Relaxed structures: GaAl3P2As2

The amount of Si in GaAl3P2As2 was varied, by putting it in place of one As atom (next to 4 Al) in cells of 32 and 16 atoms. In each cell the atoms and the lattice relaxed.

GaAl3P2As2 (Pm), relaxed in r2SCAN (VASP):
{"group": "Pm", "cell": {"a": 6.82, "b": 3.939, "c": 6.822, "beta": 109.44}, "sites": [["Al", "1a", 0.0022, 0, 0.0073], ["Al", "1a", 0.4985, 0, 0.4931], ["Al", "1b", 0.9969, 0.5, 0.4929], ["As", "1a", 0.8756, 0, 0.6264], ["As", "1b", 0.3747, 0.5, 0.6244], ["Ga", "1b", 0.5022, 0.5, 0.0063], ["P", "1a", 0.3747, 0, 0.1249], ["P", "1b", 0.8752, 0.5, 0.1247]]}

Si substituting for As (next to 4 Al) in GaAl3P2As2 (Pm), 12.5% Si, relaxed in r2SCAN (VASP):
32
Lattice="-4.5715 0 6.4147 -2.2974 7.8421 -6.4295 -2.2974 -7.8421 -6.4295" pbc="T T T"
As -5.719 -1.962 -8.846
As -5.719 1.962 -8.846
Al -5.765 -1.974 -6.417
Al -9.121 0 -6.43
Al -5.765 1.974 -6.417
As -4.574 -3.95 -5.639
P -7.993 -1.965 -5.644
As -4.574 0 -5.638
P -7.993 1.965 -5.644
As -4.574 3.95 -5.639
Al -4.639 -3.931 -3.218
Ga -7.969 -1.965 -3.248
Al -4.635 0 -3.21
Ga -7.969 1.965 -3.248
Al -4.639 3.931 -3.218
P -6.871 -3.929 -2.421
As -3.443 -1.966 -2.414
P -6.871 0 -2.422
As -3.443 1.966 -2.414
P -6.871 3.929 -2.421
Al -6.827 -3.937 -0.026
Al -3.512 -1.92 0.024
Al -6.827 0 -0.024
Al -3.512 1.92 0.024
Al -6.827 3.937 -0.026
P -5.752 -1.97 0.793
Si -2.255 0 0.773
P -5.752 1.97 0.793
Ga -5.687 -1.953 3.192
Al -2.33 0 3.193
Ga -5.687 1.953 3.192
P -4.567 0 4.006

Si substituting for As (next to 4 Al) in GaAl3P2As2 (Pm), 12.5% Si, relaxed in PBEsol (VASP):
32
Lattice="-4.5819 0 6.4137 -2.2937 7.8315 -6.4221 -2.2937 -7.8315 -6.4221" pbc="T T T"
As -5.709 -1.957 -8.84
As -5.709 1.957 -8.84
Al -5.768 -1.974 -6.408
Al -9.122 0 -6.42
Al -5.768 1.974 -6.408
As -4.572 -3.952 -5.634
P -7.993 -1.962 -5.629
As -4.572 0 -5.631
P -7.993 1.962 -5.629
As -4.572 3.952 -5.634
Al -4.644 -3.926 -3.209
Ga -7.969 -1.963 -3.239
Al -4.64 0 -3.201
Ga -7.969 1.963 -3.239
Al -4.644 3.926 -3.209
P -6.878 -3.924 -2.415
As -3.437 -1.964 -2.407
P -6.878 0 -2.416
As -3.437 1.964 -2.407
P -6.878 3.924 -2.415
Al -6.833 -3.934 -0.02
Al -3.526 -1.909 0.033
Al -6.835 0 -0.018
Al -3.526 1.909 0.033
Al -6.833 3.934 -0.02
P -5.764 -1.968 0.805
Si -2.247 0 0.771
P -5.764 1.968 0.805
Ga -5.693 -1.948 3.197
Al -2.346 0 3.186
Ga -5.693 1.948 3.197
P -4.576 0 4.006

Si substituting for As (next to 4 Al) in GaAl3P2As2 (Pm), 25% Si, relaxed in r2SCAN (VASP):
16
Lattice="2.2608 -3.9232 6.4023 -2.2608 -3.9232 -6.4023 6.8856 3.9232 -0.03" pbc="T T T"
Al 2.258 -3.923 -3.201
Ga -1.088 -1.957 -3.219
P 0.017 -3.923 -2.405
As 3.468 -1.959 -2.421
Al 3.378 -5.862 0.028
Al 0.044 -3.923 -0.01
Al 3.378 -1.984 0.028
Al 0.031 0 -0.006
P 1.144 -5.886 0.792
Si 4.64 -3.923 0.758
P 1.144 -1.961 0.792
As 4.601 0 0.772
Al 4.495 -3.923 3.18
Ga 1.173 -1.966 3.183
P 2.279 -3.923 4.001
As 5.728 -1.964 3.981

Si substituting for As (next to 4 Al) in GaAl3P2As2 (Pm), 25% Si, relaxed in PBEsol (VASP):
16
Lattice="2.2601 -3.917 6.3973 -2.2601 -3.917 -6.3973 6.8896 3.917 -0.0321" pbc="T T T"
Al 2.258 -3.917 -3.2
Ga -1.09 -1.955 -3.214
P 0.014 -3.917 -2.406
As 3.474 -1.952 -2.42
Al 3.377 -5.846 0.031
Al 0.046 -3.917 -0.012
Al 3.377 -1.988 0.031
Al 0.039 0 -0.01
P 1.144 -5.876 0.798
Si 4.654 -3.917 0.752
P 1.144 -1.958 0.798
As 4.605 0 0.765
Al 4.489 -3.917 3.168
Ga 1.17 -1.962 3.183
P 2.274 -3.917 3.994
As 5.734 -1.965 3.978
